Crystal record: BaMn2B2O6 (I4/mcm)

The starting structure is that of SrCu2B2O6 (I4/mcm), with Cu replaced by Mn, and Sr replaced by Ba.

Method
VASP relaxed the atoms and the lattice in PBE+U, with PBE PAW potentials (B, O, Mn_pv, Ba_sv_GW), a 520 eV cutoff, Gaussian smearing of 0.05 eV, U = 3.9 eV on Mn d and 4×4×4 k-points along the computed cell's own vectors. r2SCAN was run once at that geometry, with no U, from the same starting spins. The spins are collinear and spin–orbit coupling is left out, so no moment has an orbital part. An atom's moment is the part within a sphere round it, so the atoms' moments needn't add up to the cell's. In a test, such moments on V to Ni lay typically 0.2 to 0.4 μB from measured ordered moments. In a test, a search of spin orders like the one below ended with antiparallel spins for three in four known antiferromagnets, and with parallel ones for seven in eight ferromagnets.

Computing times, on virtual CPUs of a shared Intel Xeon server
Method | k-points | Work | Runs | Total CPU time
PBE+U (VASP) | 4×4×4 | 1 cell of 22 atoms, relaxed | 6 | 2.2 h
r2SCAN (VASP) | 4×4×4 | 1 cell of 22 atoms, fixed geometry | 1 | 59 min
A total includes any relaxation, mostly from another method's geometry, and further runs for band edges, spin states, other properties or references, whose cells and meshes can differ.

A machine-learned potential finds that the relaxed structure, once disturbed, distorts and gains about 34 meV per atom or more. The PBE+U formation energy is against the pure elements, each relaxed by the same method but with no U on Mn. It includes the fitted corrections of Wang et al. (2021) that the Materials Project uses: −0.687 eV for each O and −1.668 eV for each Mn. In a test on known compounds, such values lay typically 0.05 eV per atom from measured enthalpies, and over 0.18 in one case of ten. It doesn't show whether the crystal is stable against other compounds.

Structure
The crystal is tetragonal (I4/mcm). Its 22-atom cell in extended XYZ format, in Å:
22
Lattice="-4.8055 4.8055 3.5244 4.8055 -4.8055 3.5244 4.8055 4.8055 -3.5244" pbc="T T T"
B 1.934 2.871 0
B 6.74 1.934 0
B -1.934 2.871 3.524
B 2.871 1.934 3.524
O 3.197 3.288 3.524
O 1.608 -1.517 3.524
O 5.757 0.952 0
O 3.288 -3.197 3.524
O 3.854 0.952 3.524
O 3.288 3.197 0
O 3.197 6.323 0
O 1.517 8.003 0
O 1.608 1.517 0
O 1.517 1.608 3.524
O 0.952 3.854 0
O -0.952 3.854 3.524
Mn 3.684 1.122 0
Mn 1.122 3.684 3.524
Mn 3.684 -1.122 3.524
Mn 1.122 5.927 0
Ba 0 0 1.762
Ba 0 0 5.287

Spin moments in μB, in the same order of atoms:
PBE+U: 0.00 0.00 0.00 0.00 0.02 −0.02 0.02 −0.02 −0.02 0.02 −0.02 −0.02 0.02 0.02 −0.02 0.02 4.60 4.60 −4.60 −4.60 0.00 0.00
r2SCAN: −0.01 0.01 0.01 −0.01 0.04 −0.04 0.05 −0.04 −0.05 0.04 −0.04 −0.04 0.04 0.04 −0.05 0.05 4.51 4.51 −4.51 −4.51 0.00 0.00

Results
Property | Method and value
Net spin moment of the 22-atom cell | PBE+U gives 0.00 μB, r2SCAN gives 0.00 μB
Formation energy | PBE+U gives −2.615 eV/atom
Volume | PBE+U gives 14.80 Å³ per atom

In PBE+U the state given has antiparallel spins that cancel, and a gap at the computed k-points. Its spins started with sizes of 5 μB on Mn. The crystal was first relaxed from a start with parallel spins, and two other patterns of signs were then tried at that geometry. The lower lay 7 meV per atom of Mn below the first state, so it was relaxed in its turn and is the one given. The first had parallel spins, with a net moment of 20.00 μB for this cell. So small a difference leaves the true order open. The relaxation kept the symmetry of the atoms and their starting spins. Any distortions of under 0.02 Å were then averaged out.